Relaxed structures: MnPO4

Biaxial strain was applied to MnPO4 in the (001) plane. Positive strain is tensile. The atoms and the rest of the lattice relaxed, so that the only stress is the imposed one.

MnPO4 (Cmcm), -2% biaxial strain in the (001) plane, spin-polarized, relaxed in PBE (VASP):
{"group": "Cmcm", "cell": {"a": 5.182, "b": 7.648, "c": 6.62}, "sites": [["Mn", "4a", 0, 0, 0], ["O", "8f", 0, 0.2391, 0.0546], ["O", "8g", 0.2462, 0.4651, 0.25], ["P", "4c", 0, 0.3474, 0.25]]}

MnPO4 (Cmcm), -1% biaxial strain in the (001) plane, spin-polarized, relaxed in PBE (VASP):
{"group": "Cmcm", "cell": {"a": 5.235, "b": 7.726, "c": 6.566}, "sites": [["Mn", "4a", 0, 0, 0], ["O", "8f", 0, 0.2373, 0.5539], ["O", "8g", 0.2442, 0.4631, 0.75], ["P", "4c", 0, 0.3461, 0.75]]}

MnPO4 (Cmcm), +1% biaxial strain in the (001) plane, spin-polarized, relaxed in PBE (VASP):
{"group": "Cmcm", "cell": {"a": 5.341, "b": 7.882, "c": 6.467}, "sites": [["Mn", "4a", 0, 0, 0], ["O", "8f", 0, 0.2339, 0.5528], ["O", "8g", 0.24, 0.4589, 0.75], ["P", "4c", 0, 0.3435, 0.75]]}

MnPO4 (Cmcm), +2% biaxial strain in the (001) plane, spin-polarized, relaxed in PBE (VASP):
{"group": "Cmcm", "cell": {"a": 5.394, "b": 7.96, "c": 6.422}, "sites": [["Mn", "4a", 0, 0, 0], ["O", "8f", 0, 0.2323, 0.0522], ["O", "8g", 0.2379, 0.457, 0.25], ["P", "4c", 0, 0.3422, 0.25]]}

MnPO4 (Cmcm), +2% biaxial strain in the (001) plane, other dimensions held, spin-polarized, relaxed in PBE (VASP):
{"group": "Cmcm", "cell": {"a": 5.394, "b": 7.96, "c": 6.516}, "sites": [["Mn", "4a", 0, 0, 0], ["O", "8f", 0, 0.2315, 0.0547], ["O", "8g", 0.2386, 0.4555, 0.25], ["P", "4c", 0, 0.3414, 0.25]]}
